Relaxed structures: Ag7Sn

One point defect at a time was put into Ag7Sn: Ag vacancy (next to 10 Ag and 2 Sn); Ag-on-Sn antisite; C interstitial. The perfect cell has 32 atoms. Its lattice was held, and the atoms relaxed.

A neutral Ag vacancy (next to 10 Ag and 2 Sn) in Ag7Sn (Fm-3m), 32-atom cell, relaxed in r2SCAN:
{"group": "Cmmm", "cell": {"a": 11.762, "b": 11.762, "c": 8.317}, "sites": [["Ag", "2a", 0, 0, 0], ["Ag", "2c", 0, 0.5, 0.5], ["Ag", "2d", 0, 0, 0.5], ["Ag", "4e", 0.25, 0.25, 0], ["Ag", "4f", 0.25, 0.25, 0.5], ["Ag", "4h", 0.2496, 0.5, 0.5], ["Ag", "4i", 0, 0.2513, 0], ["Ag", "16r", 0.1236, 0.3761, 0.2476], ["Ag", "16r", 0.1253, 0.125, 0.249], ["Sn", "4g", 0.242, 0.5, 0], ["Sn", "4j", 0, 0.2522, 0.5]]}

A neutral Ag vacancy (next to 10 Ag and 2 Sn) in Ag7Sn (Fm-3m), 32-atom cell, relaxed in PBEsol:
{"group": "Cmmm", "cell": {"a": 11.622, "b": 11.622, "c": 8.218}, "sites": [["Ag", "2a", 0, 0, 0], ["Ag", "2c", 0, 0.5, 0.5], ["Ag", "2d", 0, 0, 0.5], ["Ag", "4e", 0.25, 0.25, 0], ["Ag", "4f", 0.25, 0.25, 0.5], ["Ag", "4h", 0.2496, 0.5, 0.5], ["Ag", "4i", 0, 0.2513, 0], ["Ag", "16r", 0.1236, 0.3759, 0.2479], ["Ag", "16r", 0.1255, 0.125, 0.2488], ["Sn", "4g", 0.2413, 0.5, 0], ["Sn", "4j", 0, 0.2516, 0.5]]}

A neutral Ag-on-Sn antisite in Ag7Sn (Fm-3m), 32-atom cell, relaxed in r2SCAN:
{"group": "Pm-3m", "cell": {"a": 8.317}, "sites": [["Ag", "1a", 0, 0, 0], ["Ag", "1b", 0.5, 0.5, 0.5], ["Ag", "3c", 0, 0.5, 0.5], ["Ag", "12i", 0, 0.2505, 0.2505], ["Ag", "12j", 0.2527, 0.2527, 0.5], ["Sn", "3d", 0, 0, 0.5]]}

A neutral Ag-on-Sn antisite in Ag7Sn (Fm-3m), 32-atom cell, relaxed in PBEsol:
{"group": "Pm-3m", "cell": {"a": 8.218}, "sites": [["Ag", "1a", 0, 0, 0], ["Ag", "1b", 0.5, 0.5, 0.5], ["Ag", "3c", 0, 0.5, 0.5], ["Ag", "12i", 0, 0.2505, 0.2505], ["Ag", "12j", 0.2526, 0.2526, 0.5], ["Sn", "3d", 0, 0, 0.5]]}

A neutral C interstitial in Ag7Sn (Fm-3m), 32-atom cell, relaxed in r2SCAN:
{"group": "P4mm", "cell": {"a": 8.317, "c": 8.317}, "sites": [["Ag", "1a", 0, 0, 0.9991], ["Ag", "1b", 0.5, 0.5, 0.9969], ["Ag", "2c", 0, 0.5, 0.4989], ["Ag", "4d", 0.2465, 0.2465, 0.9966], ["Ag", "4d", 0.2516, 0.2516, 0.4992], ["Ag", "4e", 0, 0.2468, 0.7455], ["Ag", "4e", 0, 0.2478, 0.2501], ["Ag", "4f", 0.2381, 0.5, 0.2402], ["Ag", "4f", 0.2422, 0.5, 0.754], ["C", "1b", 0.5, 0.5, 0.2845], ["Sn", "1a", 0, 0, 0.4949], ["Sn", "1b", 0.5, 0.5, 0.5412], ["Sn", "2c", 0, 0.5, 0.9966]]}

A neutral C interstitial in Ag7Sn (Fm-3m), 32-atom cell, relaxed in PBEsol:
{"group": "P4mm", "cell": {"a": 8.218, "c": 8.218}, "sites": [["Ag", "1a", 0, 0, 0.9993], ["Ag", "1b", 0.5, 0.5, 0.9974], ["Ag", "2c", 0, 0.5, 0.5], ["Ag", "4d", 0.2474, 0.2474, 0.9973], ["Ag", "4d", 0.2518, 0.2518, 0.4991], ["Ag", "4e", 0, 0.2471, 0.7461], ["Ag", "4e", 0, 0.2477, 0.2502], ["Ag", "4f", 0.2375, 0.5, 0.2427], ["Ag", "4f", 0.2436, 0.5, 0.7536], ["C", "1b", 0.5, 0.5, 0.2744], ["Sn", "1a", 0, 0, 0.496], ["Sn", "1b", 0.5, 0.5, 0.5354], ["Sn", "2c", 0, 0.5, 0.996]]}
